Computed properties of IrTi4Al7 (Pmmm)

IrTi4Al7 was built from RuCu4Al7 (Pmmm; itself made from Al2Cu by substitution) by replacing Ru by Ir, then replacing Cu by Ti.

The DFT code relaxed the cell in PBE, with the DFT code's soft PAW datasets, plane waves to 420 eV, Gaussian smearing of 0.1 eV. A copy was also relaxed with the machine-learned potential PET-OMat-S.

Computing times, on virtual CPUs of a shared Intel Xeon (Granite Rapids) server
Method | k-points | One run
PBE | 8×7×4 | 1.8 min on 1 CPU
PET-OMat-S | n/a | under 1 s on 1 CPU
One run is the wall time to compute the 12-atom cell from scratch, at fixed geometry with those k-points, plus any analysis of its bands, orbitals and charges, which differs between methods.

A machine-learned potential finds that this structure, once disturbed, distorts and gains at least 104 meV per atom. The density of states is a broadened average over interpolated bands, and can be 20% or more from the value at the Fermi level itself.

The crystal is orthorhombic (Pmmm). Its primitive cell in fractional coordinates:
a, b, c = 4.466, 5.879, 8.96 Å; α, β, γ = 90°, 90°, 90°
Al 0.5 0.5 0.8353
Al 0 0.5 0.5
Al 0.5 0 0.7391
Al 0 0 0.5
Al 0.5 0.5 0.1647
Al 0.5 0 0.2609
Al 0 0 0
Ti 0 0.7451 0.7561
Ti 0 0.2549 0.7561
Ti 0 0.7451 0.2439
Ti 0 0.2549 0.2439
Ir 0 0.5 0

Property | Method and value
Formation energy (eV/atom) | PBE gives −0.139, PET-OMat-S gives −0.138
Volume per atom (Å³) | PBE gives 19.61, PET-OMat-S gives 19.57
Bulk modulus (GPa) | PET-OMat-S gives 82
Density of states within 0.4 eV of E_F (states/eV per atom) | PBE gives 0.70
Highest phonon at Γ (cm⁻¹) | PBE gives 387, PET-OMat-S gives 379

It has no band gap in PBE, and the states at the Fermi level are mainly Ti d.

At 0 K, PBE finds it unstable, with imaginary vibration at the zone centre (down to 50i cm⁻¹).